Relaxed structures: PtAu3In2

One point defect at a time was put into PtAu3In2: In vacancy (6-fold site); Au vacancy (12-fold site). The perfect cell has 36 atoms. Its lattice was held, and the atoms relaxed.

PtAu3In2 (C2/m), relaxed in PBEsol:
{"group": "C2/m", "cell": {"a": 13.379, "b": 3.38, "c": 10.54, "beta": 109.4}, "sites": [["Au", "4i", 0.0643, 0, 0.4059], ["Au", "4i", 0.1128, 0.5, 0.6417], ["Au", "4i", 0.2241, 0.5, 0.3806], ["In", "4i", 0.0184, 0.5, 0.1739], ["In", "4i", 0.226, 0, 0.8593], ["Pt", "4i", 0.1081, 0, 0.0242]]}

A neutral In vacancy (6-fold site) in PtAu3In2 (C2/m), 36-atom cell, relaxed in PBEsol:
35
Lattice="-6.6896 -5.0697 0.0217 6.6896 -5.0697 -0.0217 -3.4679 0 9.953" pbc="T T T"
Pt -5.254 -4.765 0.239
Pt 1.435 -3.685 0.217
Pt 1.18 -6.76 0.401
In -3.627 -6.76 1.323
In 3.287 -5.247 1.327
In -3.403 -3.203 1.349
In -0.598 -8.485 1.629
In -0.598 -5.034 1.629
In -0.161 -1.69 1.733
Au -2.872 -8.57 3.539
Au -2.872 -4.949 3.539
Au -2.618 -1.69 3.613
Au -5.012 -6.76 3.821
Au 1.651 -5.299 3.8
Au -5.038 -3.151 3.821
Au -0.715 -6.76 3.911
Au -7.181 -4.967 4.032
Au -0.491 -3.482 4.011
Au -3.001 -6.76 5.833
Au 3.739 -5.212 5.951
Au -2.95 -3.238 5.973
Au -5.15 -4.917 6.108
Au 1.54 -3.533 6.087
Au -0.733 -8.302 6.329
Au -0.733 -5.217 6.329
Au -0.59 -1.69 6.338
Au 1.391 -6.76 7.27
In -3.122 -8.389 8.152
In -3.122 -5.13 8.152
In -2.632 -1.69 8.36
In -6.586 -4.822 8.505
In 0.104 -3.627 8.484
Pt -4.962 -6.76 9.571
Pt 1.957 -5.305 9.604
Pt -4.732 -3.144 9.626

A neutral Au vacancy (12-fold site) in PtAu3In2 (C2/m), 36-atom cell, relaxed in PBEsol:
35
Lattice="-6.6896 -5.0697 0.0217 6.6896 -5.0697 -0.0217 -3.4679 0 9.953" pbc="T T T"
Pt 1.364 -3.636 0.229
Pt 1.299 -6.733 0.306
Pt -5.335 -4.869 0.256
In -3.677 -6.746 1.366
In 3.27 -5.124 1.445
In -3.518 -3.393 1.604
In -0.501 -8.432 1.671
In -0.227 -1.734 1.71
In -0.433 -5.109 1.885
Au -2.62 -8.317 3.504
Au -2.73 -5.265 3.666
Au -2.737 -1.626 3.681
Au -5.041 -6.907 3.835
Au 1.622 -5.148 3.78
Au -5.228 -2.975 3.881
Au -7.169 -5.026 3.976
Au -0.622 -3.45 4.069
Au 3.987 -4.836 5.934
Au -2.96 -3.379 5.892
Au -3.027 -6.935 5.969
Au -5.149 -5.066 6.039
Au -0.466 -8.165 6.053
Au 1.426 -3.565 6.177
Au 1.755 -6.484 6.345
Au -0.833 -5.244 6.289
Au -0.711 -1.71 6.366
In -3.205 -5.094 8.15
In -3.364 -8.405 8.328
In -2.866 -1.751 8.303
In -6.71 -4.97 8.43
In -0.101 -6.87 8.528
In 0.112 -3.4 8.634
Pt 1.853 -5.357 9.598
Pt -4.935 -6.541 9.781
Pt -4.864 -3.386 9.768
